Relaxed structures from a DFT study of Pb on Hf's site in HfZrO4 (Cmmm)

They can include metastable forms and reference structures, such as a clean host or a free molecule. Learned potentials proposed many of the starting structures, and made any amorphous part.

A periodic cell (Hf11O48PbZr12, charge -1, net moment 1 μB), relaxed in HSE06:
72
Lattice="6.855 -6.8707 0 -6.855 -6.8707 0 0 0 -9.7154" pbc="T T T"
Zr 0 -10.297 -8.088
O -3.417 -8.981 -8.095
O 3.418 -8.981 -8.095
O 0.001 -8.191 -8.093
Zr -3.396 -6.872 -8.091
Zr 3.398 -6.872 -8.09
O 0.001 -5.553 -8.093
O -3.416 -4.763 -8.095
O 3.418 -4.763 -8.095
Zr 0 -3.447 -8.088
O 0 -12.323 -7.921
O 0.001 -1.421 -7.922
O -1.342 -10.255 -6.464
O 1.344 -10.255 -6.464
O -4.745 -6.872 -6.483
O -2.082 -6.872 -6.455
Hf 0.001 -6.872 -6.472
O 2.084 -6.872 -6.455
O 4.747 -6.872 -6.483
O -1.342 -3.489 -6.464
O 1.344 -3.489 -6.464
Hf -3.427 -3.437 -6.475
Hf 3.428 -3.437 -6.475
Hf 0.001 -0.001 -6.457
O 0.001 -12.393 -4.858
Zr 0.001 -10.301 -4.858
O -3.461 -8.977 -4.858
O 3.462 -8.977 -4.858
O 0.001 -8.196 -4.858
Zr -3.439 -6.872 -4.858
Zr 3.441 -6.872 -4.858
O 0.001 -5.548 -4.858
O -3.461 -4.767 -4.858
O 3.462 -4.767 -4.858
Zr 0.001 -3.443 -4.858
O 0.001 -1.351 -4.858
O -1.342 -10.255 -3.252
O 1.344 -10.255 -3.252
O -2.082 -6.872 -3.261
O 2.084 -6.872 -3.261
O -1.342 -3.489 -3.252
O 1.344 -3.489 -3.252
Hf 0.001 -0.001 -3.259
O -4.745 -6.872 -3.233
Hf 0.001 -6.872 -3.244
O 4.747 -6.872 -3.233
Hf -3.427 -3.437 -3.241
Hf 3.428 -3.437 -3.241
O 0.001 -12.323 -1.795
O 0.001 -1.421 -1.795
Zr 0.001 -10.297 -1.628
O -3.417 -8.981 -1.621
O 3.418 -8.981 -1.621
O 0.001 -8.191 -1.623
Zr -3.396 -6.872 -1.626
Zr 3.398 -6.872 -1.625
O 0.001 -5.553 -1.623
O -3.417 -4.763 -1.621
O 3.418 -4.763 -1.621
Zr 0.001 -3.447 -1.628
O -1.333 -10.318 0
O 1.335 -10.318 0
O -4.629 -6.872 0
O -2.061 -6.872 0
Hf 0.001 -6.872 0
O 2.063 -6.872 0
O 4.631 -6.872 0
Hf -3.427 -3.437 0
O -1.333 -3.426 0
O 1.335 -3.426 0
Hf 3.428 -3.437 -0.001
Pb 0.001 -0.001 -0.001

A periodic cell (Hf11O48PbZr12, charge -2), relaxed in HSE06:
72
Lattice="6.855 -6.8707 0 -6.855 -6.8707 0 0 0 -9.7154" pbc="T T T"
Zr 0 -10.299 -8.08
O -3.416 -8.984 -8.093
O 3.415 -8.984 -8.093
O 0.003 -8.187 -8.087
Zr -3.385 -6.871 -8.099
Zr 3.383 -6.871 -8.099
O 0.001 -5.559 -8.089
O -3.412 -4.758 -8.094
O 3.415 -4.758 -8.094
Zr 0 -3.447 -8.08
O 0.002 -12.267 -7.811
O 0.004 -1.483 -7.8
O -1.351 -10.218 -6.455
O 1.352 -10.219 -6.454
O -4.734 -6.87 -6.486
Hf 0 -6.871 -6.466
O 4.736 -6.871 -6.488
O -1.351 -3.529 -6.454
O 1.353 -3.53 -6.453
Hf -3.427 -3.437 -6.473
Hf 3.427 -3.436 -6.473
Hf 0 0.001 -6.458
O -2.075 -6.872 -6.441
O 2.077 -6.871 -6.441
O 0.001 -12.383 -4.858
Zr 0.001 -10.305 -4.858
O -3.484 -8.977 -4.858
O 3.485 -8.977 -4.858
O 0.001 -8.195 -4.858
Zr -3.444 -6.871 -4.858
Zr 3.445 -6.871 -4.858
O 0.001 -5.55 -4.858
O -3.483 -4.766 -4.858
O 3.485 -4.766 -4.858
Zr 0.001 -3.436 -4.858
O 0.001 -1.359 -4.858
O -1.351 -10.218 -3.262
O 1.352 -10.219 -3.262
Hf -6.853 -6.871 -3.258
O -2.075 -6.872 -3.276
O 2.077 -6.871 -3.275
O -1.351 -3.529 -3.264
O 1.352 -3.529 -3.262
O -4.734 -6.87 -3.228
Hf 0.002 -6.872 -3.249
O 4.735 -6.871 -3.23
Hf -3.426 -3.436 -3.244
Hf 3.428 -3.437 -3.243
O -0.002 -12.267 -1.905
O -0.002 -1.483 -1.916
Zr 0 -10.3 -1.636
O -3.415 -8.984 -1.623
O 3.416 -8.985 -1.623
O 0.001 -8.187 -1.629
Zr -3.38 -6.871 -1.617
Zr 3.387 -6.871 -1.617
O -0.001 -5.559 -1.627
O -3.411 -4.758 -1.622
O 3.415 -4.758 -1.622
Zr 0 -3.448 -1.636
O -1.335 -10.322 0
O 1.336 -10.324 -0.001
O -4.537 -6.866 -0.001
O -2.032 -6.875 0.001
Hf 0.001 -6.875 0
O 2.034 -6.872 -0.001
O 4.54 -6.87 0
Hf -3.427 -3.435 0
O -1.334 -3.417 0
O 1.335 -3.418 -0.001
Hf 3.428 -3.435 0
Pb 0.001 -0.011 0

A periodic cell (Hf11O48PbZr12, charge +1, net moment 1 μB), relaxed in HSE06:
72
Lattice="6.855 -6.8707 0 -6.855 -6.8707 0 0 0 -9.7154" pbc="T T T"
O -1.327 -10.32 -9.69
O 1.328 -10.319 -9.691
O -4.75 -6.853 -9.702
O 4.752 -6.854 -9.703
Zr 0.001 -10.125 -8.095
O -3.415 -8.97 -8.097
O 3.416 -8.971 -8.097
O 0 -8.135 -8.098
Zr -3.395 -6.868 -8.089
Zr 3.398 -6.868 -8.088
O 0 -5.535 -8.096
O -3.407 -4.764 -8.097
O 3.409 -4.764 -8.097
Zr 0.001 -3.464 -8.098
O 0 -1.356 -8.052
O 0 -12.357 -8.007
O -1.329 -10.307 -6.499
O 1.331 -10.307 -6.499
O -4.786 -6.85 -6.502
O -2.091 -6.861 -6.467
O 2.092 -6.862 -6.467
O 4.787 -6.85 -6.502
Hf 0.001 -6.834 -6.453
Hf -3.422 -3.436 -6.48
O -1.329 -3.44 -6.471
O 1.331 -3.441 -6.471
Hf 3.423 -3.436 -6.48
Hf 0.001 -0.131 -6.378
O 0.001 -12.436 -4.875
Zr 0.001 -10.326 -4.866
O -3.44 -8.968 -4.866
O 3.442 -8.968 -4.866
O 0.002 -8.216 -4.883
Zr -3.435 -6.861 -4.857
Zr 3.437 -6.862 -4.858
O -3.443 -4.763 -4.86
O 3.444 -4.763 -4.86
O 0 -5.562 -4.835
Zr 0.001 -3.488 -4.845
O 0 -1.364 -4.808
O -2.094 -6.883 -3.251
O 2.096 -6.883 -3.251
Hf 0.001 -13.707 -3.242
Hf -3.425 -10.298 -3.241
O -1.324 -10.307 -3.242
O 1.325 -10.307 -3.242
Hf 3.427 -10.298 -3.24
O -4.761 -6.862 -3.237
Hf 0.001 -6.932 -3.243
O 4.763 -6.862 -3.236
O -1.339 -3.469 -3.245
O 1.34 -3.469 -3.246
O 0.002 -1.399 -1.726
O 0.002 -12.403 -1.637
Zr 0.001 -10.314 -1.611
O -3.421 -8.971 -1.617
O 3.423 -8.971 -1.617
O 0 -8.209 -1.598
Zr -3.413 -6.864 -1.637
Zr 3.413 -6.863 -1.636
O 0.002 -5.566 -1.65
O -3.425 -4.762 -1.622
O 3.427 -4.762 -1.623
Zr 0.001 -3.48 -1.632
O -2.091 -6.86 -0.005
O 2.092 -6.86 -0.005
Hf 0.001 -6.824 -0.025
Hf -3.423 -3.437 -0.001
O -1.327 -3.432 -0.005
O 1.329 -3.433 -0.005
Hf 3.425 -3.437 0
Pb 0.001 -0.118 -0.049

A periodic cell (Hf11O48PbZr12, charge +2), relaxed in HSE06:
72
Lattice="6.855 -6.8707 0 -6.855 -6.8707 0 0 0 -9.7154" pbc="T T T"
O -1.316 -10.354 -9.686
Hf 3.446 -10.282 -9.713
O -2.205 -6.872 -9.71
O 4.634 -6.821 -9.709
O -5.323 -6.217 -8.963
O 0.487 -12.463 -8.128
Zr 0.064 -10.205 -8.11
O -3.463 -8.922 -8.128
O 3.405 -8.943 -8.099
O -0.013 -8.194 -8.094
Zr 3.314 -6.845 -8.086
O -0.041 -5.583 -8.114
O -3.332 -4.722 -8.073
O 3.379 -4.745 -8.101
Zr 0.003 -3.518 -8.104
O -0.074 -1.387 -8.078
Zr -3.369 -6.817 -8
O -1.311 -10.387 -6.547
Hf -3.428 -10.283 -6.492
O 1.347 -10.265 -6.466
Hf 3.448 -10.264 -6.469
Hf 0.015 -6.862 -6.455
O -2.101 -6.848 -6.465
O 4.786 -6.818 -6.545
O -1.318 -3.433 -6.473
O 1.333 -3.442 -6.487
O -4.76 -6.929 -6.433
O 2.086 -6.866 -6.439
Hf 0.003 -0.128 -6.433
O 0.011 -12.447 -4.912
Zr -0.01 -10.33 -4.875
O -3.399 -8.962 -4.864
O -0.028 -8.231 -4.887
Zr -3.481 -6.849 -4.877
Zr 3.515 -6.841 -4.872
O 0 -5.578 -4.854
O -3.436 -4.753 -4.866
O 3.445 -4.747 -4.873
Zr -0.006 -3.491 -4.857
O 3.471 -8.946 -4.841
O 0.006 -1.354 -4.848
Hf 0.018 -13.699 -3.283
Hf -3.428 -10.293 -3.252
O -2.05 -6.874 -3.294
Hf 0.066 -6.949 -3.267
O 2.106 -6.877 -3.289
O 1.343 -3.498 -3.264
O -1.332 -10.34 -3.239
O 1.323 -10.333 -3.25
Hf 3.429 -10.29 -3.242
O -4.728 -6.841 -3.218
O 4.778 -6.846 -3.217
O -1.335 -3.493 -3.244
Zr -3.236 -6.846 -1.78
O 0.086 -1.444 -1.788
Zr 3.353 -6.848 -1.653
O -0.002 -12.465 -1.618
Zr -0.001 -10.361 -1.617
O 3.436 -8.958 -1.63
O -3.467 -8.921 -1.602
O -0.056 -8.234 -1.629
O -0.043 -5.615 -1.641
O -3.448 -4.784 -1.598
O 3.408 -4.747 -1.629
Zr 0.023 -3.548 -1.647
Pb -0.211 -0.273 -0.123
Hf -3.422 -10.298 -0.003
O 1.349 -10.254 -0.021
Hf -0.04 -6.908 -0.025
O 2.025 -6.868 -0.023
O 1.329 -3.453 -0.007
O -1.315 -3.404 -0.033

A periodic cell (Hf11O48PbZr12, charge +1, net moment 1 μB), relaxed in HSE06:
72
Lattice="6.855 -6.8707 0 -6.855 -6.8707 0 0 0 -9.7154" pbc="T T T"
O -1.319 -10.344 -9.688
Hf 3.451 -10.271 -9.708
O -2.222 -6.878 -9.707
O 4.605 -6.81 -9.711
O -5.27 -6.151 -8.881
O 0.517 -12.443 -8.087
Zr 0.062 -10.223 -8.111
O -3.47 -8.915 -8.121
O 3.412 -8.935 -8.094
O -0.021 -8.207 -8.09
Zr 3.327 -6.835 -8.105
O -0.05 -5.601 -8.123
O -3.281 -4.699 -8.07
O 3.374 -4.733 -8.109
Zr 0.004 -3.526 -8.088
Zr -3.387 -6.799 -7.996
O -0.054 -1.474 -7.908
O -1.313 -10.387 -6.551
Hf -3.43 -10.281 -6.492
Hf 3.456 -10.26 -6.466
O 1.354 -10.246 -6.467
Hf 0.012 -6.856 -6.457
O -2.106 -6.838 -6.458
O 4.773 -6.795 -6.545
O -1.321 -3.492 -6.452
O 1.346 -3.511 -6.473
O -4.757 -6.919 -6.413
O 2.079 -6.863 -6.444
Hf -0.002 -0.104 -6.435
O 0.008 -12.42 -4.909
Zr -0.005 -10.327 -4.875
O -3.415 -8.961 -4.865
O -0.039 -8.227 -4.892
Zr -3.481 -6.843 -4.875
Zr 3.499 -6.833 -4.877
O 0 -5.586 -4.852
O -3.462 -4.747 -4.863
O 3.461 -4.742 -4.872
Zr -0.002 -3.479 -4.854
O 0.007 -1.36 -4.872
O 3.495 -8.94 -4.841
Hf 0.008 -13.687 -3.277
Hf -3.426 -10.292 -3.253
O 1.332 -10.287 -3.261
O -2.055 -6.872 -3.288
Hf 0.068 -6.949 -3.266
O 2.101 -6.877 -3.287
O -1.346 -3.553 -3.26
O 1.355 -3.55 -3.27
O -1.337 -10.308 -3.248
Hf 3.432 -10.283 -3.242
O -4.723 -6.839 -3.217
O 4.76 -6.823 -3.231
O 0.022 -1.518 -1.974
Zr -3.246 -6.838 -1.777
O 0.015 -12.413 -1.711
Zr 0.021 -3.555 -1.655
Zr 0.004 -10.386 -1.626
O 3.451 -8.954 -1.631
O -3.479 -8.914 -1.605
O -0.064 -8.235 -1.635
Zr 3.374 -6.839 -1.642
O -0.061 -5.626 -1.636
O -3.452 -4.775 -1.591
O 3.411 -4.734 -1.623
Pb -0.165 -0.399 -0.131
Hf -3.421 -10.284 -0.002
O 1.355 -10.245 -0.018
Hf -0.048 -6.932 -0.028
O 2.007 -6.871 -0.028
O -1.308 -3.379 -0.033
O 1.325 -3.432 -0.012

A periodic cell (Hf11O48PbZr12, charge +2), relaxed in DD-RSH-CAM:
72
Lattice="6.855 -6.8707 0 -6.855 -6.8707 0 0 0 -9.7154" pbc="T T T"
O -1.31 -10.346 -9.686
O -2.216 -6.869 -9.71
O 4.627 -6.831 -9.711
O -5.34 -6.222 -8.943
O 0.472 -12.469 -8.125
Zr 0.066 -10.191 -8.112
O -3.464 -8.925 -8.129
O 3.404 -8.949 -8.101
O -0.009 -8.186 -8.098
Zr 3.317 -6.849 -8.086
O -0.037 -5.58 -8.112
O -3.339 -4.723 -8.074
O 3.388 -4.745 -8.102
Zr 0.003 -3.513 -8.105
O -0.081 -1.381 -8.083
Zr -3.373 -6.815 -7.997
O -1.303 -10.374 -6.545
Hf -3.426 -10.285 -6.494
O 1.344 -10.268 -6.47
Hf 3.45 -10.267 -6.47
Hf 0.016 -6.86 -6.455
O -2.107 -6.848 -6.469
O 4.779 -6.829 -6.539
O -1.313 -3.436 -6.473
O 1.331 -3.441 -6.489
O -4.757 -6.927 -6.428
O 2.09 -6.865 -6.444
Hf 0.002 -0.129 -6.431
O 0.009 -12.454 -4.906
Zr -0.006 -10.332 -4.875
O -3.402 -8.967 -4.864
O -0.019 -8.227 -4.887
Zr -3.48 -6.854 -4.876
Zr 3.51 -6.845 -4.872
O 0.005 -5.579 -4.856
O -3.436 -4.755 -4.867
O 3.447 -4.748 -4.875
Zr -0.002 -3.492 -4.858
O 3.466 -8.952 -4.843
O 0.008 -1.354 -4.849
Hf 0.016 -13.707 -3.277
Hf -3.425 -10.298 -3.253
O -2.049 -6.875 -3.296
Hf 0.068 -6.946 -3.268
O 2.111 -6.877 -3.285
O 1.341 -3.494 -3.263
O -1.325 -10.336 -3.242
O 1.319 -10.332 -3.248
Hf 3.429 -10.293 -3.244
O 4.771 -6.852 -3.221
O -4.723 -6.847 -3.219
O -1.329 -3.488 -3.249
Zr -3.228 -6.85 -1.786
O 0.072 -1.436 -1.769
Zr 3.354 -6.852 -1.653
O -0.01 -12.465 -1.619
Zr -0.003 -10.355 -1.617
O 3.434 -8.964 -1.631
O -3.454 -8.927 -1.606
O -0.052 -8.225 -1.627
O -0.04 -5.611 -1.643
O -3.44 -4.785 -1.603
O 3.411 -4.747 -1.629
Zr 0.02 -3.54 -1.649
Pb -0.218 -0.253 -0.117
Hf -3.421 -10.3 -0.004
O 1.346 -10.26 -0.021
Hf 3.448 -10.284 -0.001
Hf -0.034 -6.896 -0.026
O 2.03 -6.867 -0.022
O 1.326 -3.454 -0.009
O -1.311 -3.417 -0.032

A periodic cell (Hf11O48PbZr12, charge +1, net moment 1 μB), relaxed in DD-RSH-CAM:
72
Lattice="6.855 -6.8707 0 -6.855 -6.8707 0 0 0 -9.7154" pbc="T T T"
O -1.312 -10.338 -9.689
Hf 3.452 -10.275 -9.711
O -2.235 -6.873 -9.706
O 4.593 -6.824 -9.714
O -5.288 -6.155 -8.851
O 0.507 -12.444 -8.068
Zr 0.067 -10.21 -8.113
O -3.47 -8.92 -8.122
O 3.409 -8.941 -8.097
O -0.016 -8.199 -8.096
Zr 3.325 -6.841 -8.104
O -0.046 -5.598 -8.119
O -3.29 -4.7 -8.069
O 3.384 -4.734 -8.11
Zr 0.007 -3.52 -8.09
Zr -3.394 -6.799 -7.991
O -0.058 -1.469 -7.917
O -1.304 -10.373 -6.549
Hf -3.428 -10.283 -6.494
Hf 3.459 -10.264 -6.468
O 1.351 -10.246 -6.47
Hf 0.011 -6.857 -6.456
O -2.112 -6.839 -6.463
O 4.766 -6.81 -6.541
O -1.316 -3.489 -6.454
O 1.344 -3.505 -6.476
O -4.753 -6.922 -6.404
O 2.082 -6.862 -6.448
Hf -0.001 -0.11 -6.432
O 0.004 -12.427 -4.905
Zr -0.001 -10.329 -4.877
O -3.414 -8.967 -4.865
O -0.03 -8.223 -4.891
Zr -3.477 -6.848 -4.874
Zr 3.497 -6.838 -4.877
O 0.003 -5.587 -4.855
O -3.457 -4.749 -4.865
O 3.461 -4.744 -4.876
Zr 0.001 -3.481 -4.856
O 0.008 -1.361 -4.869
O 3.486 -8.946 -4.843
Hf 0.007 -13.692 -3.273
Hf -3.423 -10.298 -3.255
O -1.331 -10.304 -3.253
O 1.328 -10.289 -3.261
O -2.055 -6.873 -3.287
Hf 0.068 -6.946 -3.268
O 2.104 -6.876 -3.286
O -1.339 -3.542 -3.264
O 1.352 -3.54 -3.27
Hf 3.432 -10.287 -3.245
O -4.716 -6.845 -3.218
O 4.752 -6.831 -3.233
O 0.015 -1.506 -1.947
Zr -3.24 -6.843 -1.78
O 0.006 -12.404 -1.725
Zr 0.019 -3.546 -1.658
Zr 0.002 -10.38 -1.629
O 3.444 -8.961 -1.633
O -3.463 -8.922 -1.609
O -0.06 -8.223 -1.632
Zr 3.37 -6.844 -1.643
O -0.056 -5.62 -1.639
O -3.443 -4.777 -1.597
O 3.413 -4.736 -1.625
Pb -0.175 -0.372 -0.124
Hf -3.419 -10.286 -0.004
O 1.352 -10.253 -0.019
Hf -0.043 -6.918 -0.029
O 2.008 -6.869 -0.027
O -1.304 -3.39 -0.032
O 1.324 -3.435 -0.015

A periodic cell (Hf11O48PbZr12), relaxed in DD-RSH-CAM:
72
Lattice="6.855 -6.8707 0 -6.855 -6.8707 0 0 0 -9.7154" pbc="T T T"
O 0 -12.387 -8.056
Zr 0.001 -10.298 -8.097
O -3.422 -8.98 -8.096
O 3.424 -8.98 -8.096
O 0.001 -8.195 -8.096
Zr -3.414 -6.872 -8.088
Zr 3.416 -6.872 -8.088
O 0.001 -5.549 -8.096
O -3.421 -4.764 -8.096
O 3.423 -4.764 -8.096
Zr 0 -3.445 -8.097
O 0.001 -1.357 -8.056
O -1.329 -10.295 -6.474
O 1.33 -10.295 -6.474
Hf -6.854 -6.87 -6.467
O -4.753 -6.873 -6.48
O -2.095 -6.872 -6.472
Hf 0.001 -6.872 -6.476
O 2.097 -6.872 -6.472
O 4.754 -6.873 -6.479
Hf -3.428 -3.438 -6.477
O -1.329 -3.448 -6.474
O 1.331 -3.449 -6.474
Hf 3.429 -3.437 -6.476
O 0.001 -12.416 -4.858
Zr 0.001 -10.298 -4.857
O -3.439 -8.979 -4.858
O 3.44 -8.979 -4.859
O 0.001 -8.197 -4.858
Zr -3.435 -6.872 -4.859
Zr 3.436 -6.872 -4.856
O 0.001 -5.548 -4.858
O -3.438 -4.765 -4.858
O 3.439 -4.765 -4.858
Zr 0.001 -3.446 -4.858
O 0.001 -1.328 -4.858
O -1.33 -10.295 -3.242
O 1.331 -10.295 -3.242
O -4.753 -6.873 -3.236
O -2.096 -6.872 -3.244
Hf 0.001 -6.873 -3.24
O 2.096 -6.872 -3.244
O 4.755 -6.873 -3.236
Hf -3.428 -3.437 -3.239
O -1.33 -3.448 -3.242
O 1.331 -3.449 -3.242
Hf 3.429 -3.438 -3.239
Hf 0.001 0 -3.249
O 0.001 -12.387 -1.661
O 0.001 -1.357 -1.66
Zr 0 -10.299 -1.619
O -3.422 -8.98 -1.62
O 3.424 -8.98 -1.619
O 0.001 -8.195 -1.62
Zr -3.414 -6.872 -1.627
Zr 3.416 -6.872 -1.629
O 0 -5.549 -1.62
O -3.421 -4.764 -1.62
O 3.423 -4.764 -1.62
Zr 0.001 -3.446 -1.62
O -1.328 -10.307 -0.001
O 1.33 -10.308 0
Pb -6.854 -6.869 0
O -4.733 -6.873 0
O -2.094 -6.872 0
Hf 0.001 -6.872 0
O 2.096 -6.872 -0.001
O 4.734 -6.873 -0.001
Hf -3.428 -3.437 0
O -1.328 -3.436 -0.001
O 1.33 -3.436 -0.001
Hf 3.429 -3.437 -0.001

A periodic cell (Hf11O48PbZr12, charge -1, net moment 1 μB), relaxed in DD-RSH-CAM:
72
Lattice="6.855 -6.8707 0 -6.855 -6.8707 0 0 0 -9.7154" pbc="T T T"
Zr 0.001 -10.299 -8.088
O -3.416 -8.984 -8.095
O 3.418 -8.984 -8.095
O 0.001 -8.19 -8.092
Zr -3.396 -6.872 -8.092
Zr 3.398 -6.872 -8.092
O 0.001 -5.554 -8.092
O -3.416 -4.76 -8.095
O 3.418 -4.76 -8.095
Zr 0 -3.445 -8.088
O 0.001 -12.326 -7.925
O 0.001 -1.418 -7.925
O -1.338 -10.258 -6.464
O 1.339 -10.258 -6.464
O -4.739 -6.872 -6.482
O -2.086 -6.872 -6.456
Hf 0.001 -6.872 -6.472
O 2.087 -6.872 -6.457
O 4.741 -6.872 -6.482
O -1.338 -3.486 -6.464
O 1.339 -3.486 -6.464
Hf -3.427 -3.437 -6.475
Hf 3.428 -3.437 -6.475
Hf 0.001 -0.001 -6.459
O 0.001 -12.397 -4.858
Zr 0.001 -10.302 -4.858
O -3.457 -8.98 -4.858
O 3.459 -8.98 -4.858
O 0.001 -8.194 -4.858
Zr -3.437 -6.872 -4.858
Zr 3.439 -6.872 -4.858
O 0.001 -5.55 -4.858
O -3.457 -4.764 -4.858
O 3.459 -4.764 -4.858
Zr 0.001 -3.442 -4.858
O 0.001 -1.347 -4.858
O -1.338 -10.258 -3.252
O 1.339 -10.258 -3.252
O -2.086 -6.872 -3.26
O 2.087 -6.872 -3.26
O -1.338 -3.485 -3.252
O 1.339 -3.486 -3.252
Hf 0.001 -0.001 -3.257
O -4.739 -6.872 -3.233
Hf 0.001 -6.872 -3.244
O 4.741 -6.872 -3.234
Hf -3.427 -3.437 -3.241
Hf 3.428 -3.437 -3.241
O 0.001 -12.326 -1.792
O 0.001 -1.418 -1.791
Zr 0.001 -10.299 -1.628
O -3.416 -8.984 -1.621
O 3.418 -8.984 -1.621
O 0.001 -8.19 -1.624
Zr -3.396 -6.872 -1.624
Zr 3.398 -6.872 -1.624
O 0.001 -5.554 -1.623
O -3.416 -4.76 -1.621
O 3.418 -4.76 -1.621
Zr 0.001 -3.445 -1.629
O -1.329 -10.317 0
O 1.331 -10.317 0
O -4.625 -6.872 0
O -2.064 -6.872 0
Hf 0.001 -6.872 0
O 2.066 -6.872 0
O 4.626 -6.872 0
Hf -3.427 -3.437 0
O -1.329 -3.427 0
O 1.331 -3.427 0
Hf 3.428 -3.437 0
Pb 0.001 -0.001 0

A periodic cell (Hf11O48PbZr12, charge -2), relaxed in DD-RSH-CAM:
72
Lattice="6.855 -6.8707 0 -6.855 -6.8707 0 0 0 -9.7154" pbc="T T T"
Zr 0.001 -10.301 -8.078
O -3.414 -8.987 -8.093
O 3.413 -8.987 -8.093
O 0.002 -8.186 -8.087
Zr -3.382 -6.871 -8.099
Zr 3.381 -6.871 -8.1
O 0.001 -5.561 -8.088
O -3.411 -4.755 -8.093
O 3.413 -4.755 -8.094
Zr 0 -3.446 -8.078
O 0.002 -12.266 -7.806
O 0.004 -1.483 -7.797
O -1.347 -10.221 -6.454
O 1.348 -10.222 -6.453
O -4.726 -6.87 -6.486
Hf 0 -6.871 -6.466
O 4.728 -6.871 -6.487
O -1.347 -3.525 -6.453
O 1.349 -3.526 -6.452
Hf -3.427 -3.437 -6.472
Hf 3.427 -3.436 -6.472
Hf 0 0 -6.458
O -2.078 -6.872 -6.441
O 2.079 -6.871 -6.441
O 0.001 -12.387 -4.858
Zr 0.001 -10.306 -4.858
O -3.479 -8.979 -4.858
O 3.48 -8.979 -4.858
O 0.001 -8.193 -4.858
Zr -3.441 -6.871 -4.858
Zr 3.443 -6.871 -4.858
O 0.001 -5.552 -4.858
O -3.479 -4.764 -4.858
O 3.48 -4.764 -4.858
Zr 0.001 -3.436 -4.858
O 0.001 -1.356 -4.858
O -1.347 -10.221 -3.263
O 1.348 -10.222 -3.263
O -2.077 -6.872 -3.275
O 2.08 -6.871 -3.275
O -1.347 -3.525 -3.264
O 1.348 -3.526 -3.263
Hf 0.002 0 -3.258
O -4.726 -6.871 -3.229
Hf 0.001 -6.872 -3.249
O 4.728 -6.871 -3.231
Hf -3.426 -3.436 -3.244
Hf 3.428 -3.437 -3.244
O -0.002 -12.266 -1.91
O -0.002 -1.483 -1.919
Zr 0 -10.301 -1.638
O -3.413 -8.987 -1.623
O 3.414 -8.987 -1.623
O 0.001 -8.186 -1.629
Zr -3.378 -6.871 -1.616
Zr 3.384 -6.871 -1.617
O -0.001 -5.56 -1.628
O -3.409 -4.755 -1.622
O 3.414 -4.755 -1.622
Zr 0 -3.446 -1.638
O -1.33 -10.322 0
O 1.332 -10.324 -0.001
O -4.526 -6.866 -0.001
O -2.032 -6.875 0.001
Hf 0.001 -6.875 0
O 2.034 -6.872 -0.001
O 4.528 -6.87 0
Hf -3.427 -3.436 0
O -1.33 -3.418 0
O 1.331 -3.419 -0.001
Hf 3.428 -3.436 0
Pb 0.001 -0.009 0

A periodic cell (Hf11O48PbZr12, charge +1, net moment 1 μB), relaxed in DD-RSH-CAM:
72
Lattice="6.855 -6.8707 0 -6.855 -6.8707 0 0 0 -9.7154" pbc="T T T"
O -1.322 -10.308 -9.689
O 1.323 -10.307 -9.689
O -4.757 -6.858 -9.704
O 4.758 -6.859 -9.704
Zr 0.001 -10.107 -8.095
O -3.416 -8.973 -8.097
O 3.418 -8.973 -8.097
O 0.001 -8.125 -8.097
Zr -3.404 -6.868 -8.089
Zr 3.407 -6.868 -8.089
O 0 -5.534 -8.096
O -3.413 -4.763 -8.097
O 3.415 -4.763 -8.097
Zr 0.001 -3.464 -8.099
O 0.001 -1.349 -8.063
O 0.001 -12.359 -8.024
O -1.323 -10.298 -6.5
O 1.325 -10.299 -6.5
O -4.784 -6.856 -6.498
O -2.097 -6.861 -6.47
O 2.099 -6.861 -6.47
O 4.785 -6.855 -6.498
Hf 0.001 -6.828 -6.452
Hf -3.424 -3.437 -6.48
O -1.324 -3.439 -6.471
O 1.326 -3.439 -6.471
Hf 3.426 -3.437 -6.48
Hf 0.001 -0.138 -6.378
O 0.001 -12.444 -4.878
Zr 0.001 -10.327 -4.867
O -3.439 -8.972 -4.865
O 3.441 -8.972 -4.864
O 0.001 -8.211 -4.882
Zr -3.435 -6.863 -4.856
Zr 3.437 -6.863 -4.857
O -3.442 -4.761 -4.86
O 3.443 -4.761 -4.86
O 0.001 -5.563 -4.835
Zr 0.001 -3.49 -4.845
O 0.001 -1.361 -4.809
Hf 0.001 -13.706 -3.24
Hf -3.424 -10.301 -3.24
O -1.318 -10.31 -3.241
O 1.32 -10.31 -3.241
Hf 3.426 -10.301 -3.24
O -4.758 -6.863 -3.236
O -2.099 -6.883 -3.248
Hf 0.001 -6.931 -3.241
O 2.101 -6.883 -3.248
O 4.759 -6.863 -3.236
O -1.334 -3.47 -3.246
O 1.335 -3.47 -3.246
O 0.002 -1.398 -1.724
O 0.001 -12.414 -1.627
Zr 0.001 -10.317 -1.608
O -3.424 -8.974 -1.617
O 3.425 -8.974 -1.617
O 0 -8.207 -1.598
Zr -3.414 -6.865 -1.635
Zr 3.415 -6.864 -1.634
O 0.001 -5.567 -1.649
O -3.428 -4.761 -1.621
O 3.429 -4.761 -1.621
Zr 0.001 -3.482 -1.633
Pb 0.001 -0.13 -0.054
O -2.097 -6.86 -0.002
O 2.098 -6.859 -0.003
Hf 0.001 -6.82 -0.027
Hf -3.425 -3.438 0
O -1.323 -3.434 -0.006
O 1.325 -3.434 -0.006
Hf 3.426 -3.438 0
